Relaxed structures: PbGe

Films of PbGe with (110) faces were cut to different thicknesses. Each has the bulk's composition, and bare surfaces. The in-plane lattice was held at the bulk's, and all atoms relaxed.

The (110) surface of PbGe (F-43m), 13.6 Å film, relaxed in PBE (Quantum ESPRESSO):
12
Lattice="6.4419 0 0 0 4.5551 0 0 0 24.3589" pbc="T T F"
Ge 4.927 0 6.137
Pb 3.557 2.278 7.008
Pb 6.29 0 8.635
Ge 1.485 2.278 8.826
Ge 4.757 0 10.977
Pb 3.142 2.278 11.087
Pb 6.363 0 13.272
Ge 1.536 2.278 13.381
Ge 4.706 0 15.533
Pb 3.069 2.278 15.723
Pb 0.336 0 17.351
Ge 1.706 2.278 18.222
